ScZr2Ga6 (P6/mmm)

The starting structure is a calculated one from the Alexandria database (agm005613344).

Method
Our DFT code relaxed the cell in r2SCAN, with our DFT code's soft PAW datasets, plane waves to 500 eV, Gaussian smearing of 0.1 eV. A copy was also relaxed with PBEsol (our DFT code) and the machine-learned potential PET-OMat-S.

Computing times, on virtual CPUs of a shared Intel Xeon server
Method | k-points | One run
r2SCAN (our DFT code) | 5×5×8 | 61 s on 1 CPU
r2SCAN (VASP) | 5×5×8 | not given
PBEsol (our DFT code) | 5×5×8 | 42 s on 1 CPU
SCAN+rVV10 (VASP) | 5×5×8 | not given
LAK (VASP) | 5×5×8 | not given
HSE06 (our DFT code) | 5×5×8 | 64 s on 6 CPUs
HISS (our DFT code) | 5×5×8 | 85 s on 6 CPUs
PET-OMat-S | n/a | under 1 s on 1 CPU
One run is the wall time to compute the 9-atom cell from scratch, at fixed geometry with those k-points, plus any analysis of its bands, orbitals and charges, which differs between methods.

The density of states is a broadened average over interpolated bands, and can be 20% or more from the value at the Fermi level itself.

Structure
data_ScZr2Ga6
_symmetry_space_group_name_H-M 'P6/mmm'
_symmetry_Int_Tables_number 191
_cell_length_a 7.1
_cell_length_b 7.1
_cell_length_c 3.674
_cell_angle_alpha 90
_cell_angle_beta 90
_cell_angle_gamma 120
loop_
_atom_site_label
_atom_site_fract_x
_atom_site_fract_y
_atom_site_fract_z
Sc1 0 0 0
Ga1 0 0.3335 0.5
Zr1 0.3333 0.6667 0

Stability
At 0 K, PET-OMat-S finds it unstable, with imaginary vibration at the zone centre (down to 36i cm⁻¹).

Properties
Property | r2SCAN | PBEsol | PET-OMat-S
Formation energy (eV/atom) | −0.584 | −0.562 | −0.478
Volume per atom (Å³) | 17.83 | 17.34 | 17.93
Bulk modulus (GPa) | n/a | 106 | 91
Density of states at E_F (states/eV per atom) | 0.33 | 0.38 | n/a
Shear modulus (GPa) | n/a | 61 | 38
Debye temperature from elasticity (K) | n/a | 382 | 305

It has no band gap in r2SCAN, and the states at the Fermi level are mainly Zr d, Ga p and Sc d. It has none in HSE06 or HISS either.